Mg3CdZn4O8 (Pm)

The starting structure is that of MgZnO2 (P3m1), with 1/4 of the Mg replaced by Cd in one ordered arrangement.

We optimised the atoms and lattice with plane-wave PBE in our DFT code, keeping the symmetry. We then ran the hybrid HSE06 (our DFT code) and rVV10+U (VASP; U = 7.5 eV on Zn d) on the result.

Computing times, on virtual CPUs of a shared Intel Xeon (Granite Rapids) server
Method | k-points | One run
PBE (our DFT code) | 3×7×3 | 2.1 min on 1 CPU
rVV10+U (VASP) | 3×7×3 | not given
r2SCAN+D3(BJ) (our DFT code) | 3×7×3 | 66 s on 1 CPU
HSE06 (our DFT code) | 2×4×2 | 3.5 min on 2 CPUs
One run is the wall time to compute the 16-atom cell from scratch, at fixed geometry with those k-points, plus any analysis of its bands, orbitals and charges, which differs between methods.

The crystal is monoclinic (Pm). Its primitive cell in fractional coordinates:
a, b, c = 7.855, 3.327, 7.848 Å; α, β, γ = 90°, 95.04°, 90°
O 0.475 0.5 0.6482
O 0.885 0.5 0.7157
O 0.7301 0 0.3929
O 0.1354 0 0.4725
O 0.9799 0.5 0.1424
O 0.3891 0.5 0.2533
O 0.2045 0 0.872
O 0.6622 0 0.9659
Mg 0.6711 0.5 0.8303
Mg 0.9193 0 0.5852
Mg 0.1626 0.5 0.3389
Zn 0.0693 0.5 0.9098
Zn 0.3292 0 0.657
Zn 0.5893 0.5 0.4248
Zn 0.8373 0 0.168
Cd 0.4166 0 0.0787

Mg has 4 O at 1.96 to 2.02 Å; Zn has 4 O at 1.98 to 2.04 Å; Cd has 4 O at 2.18 to 2.22 Å.

At 0 K, PBE finds no imaginary vibration at the zone centre.

Property | Method and value
Band gap (eV) | PBE gives 1.24, HSE06 gives 2.82, rVV10+U gives 1.44
Formation energy (eV/atom) | PBE gives −1.810
Volume per atom (Å³) | PBE gives 12.77
Harmonic-mean electron mass (m_e) | PBE gives 0.219
Harmonic-mean hole mass (m_e) | PBE gives 0.71

In PBE the gap is direct; the valence edge is mainly O p; the conduction edge is mainly Zn s and O s. Local-orbital revPBE+D3(BJ) in the program CP2K has no result, as it failed a test of convergence.